Relaxed structures: InN

Biaxial strain was applied to InN in the (10-10) plane. Positive strain is tensile. The atoms and the rest of the lattice relaxed, so that the only stress is the imposed one.

InN (P63mc), +1% biaxial strain in the (10-10) plane, relaxed in PBEsol (VASP):
{"group": "Cmc2_1", "cell": {"a": 3.574, "b": 6.074, "c": 5.773}, "sites": [["In", "4a", 0, 0.3325, 0.5016], ["N", "4a", 0, 0.3313, 0.8784]]}

InN (P63mc), +2% biaxial strain in the (10-10) plane, relaxed in PBEsol (VASP):
{"group": "Cmc2_1", "cell": {"a": 3.61, "b": 6.021, "c": 5.83}, "sites": [["In", "4a", 0, 0.3317, 0.5024], ["N", "4a", 0, 0.3294, 0.8776]]}

InN (P63mc), +3% biaxial strain in the (10-10) plane, relaxed in PBEsol (VASP):
{"group": "Cmc2_1", "cell": {"a": 3.645, "b": 5.97, "c": 5.888}, "sites": [["In", "4a", 0, 0.3309, 0.5032], ["N", "4a", 0, 0.3274, 0.8768]]}

InN (P63mc), +3% biaxial strain in the (10-10) plane, other dimensions held, relaxed in PBEsol (VASP):
{"group": "Cmc2_1", "cell": {"a": 3.645, "b": 6.129, "c": 5.888}, "sites": [["In", "4a", 0, 0.3322, 0.5019], ["N", "4a", 0, 0.3304, 0.8781]]}
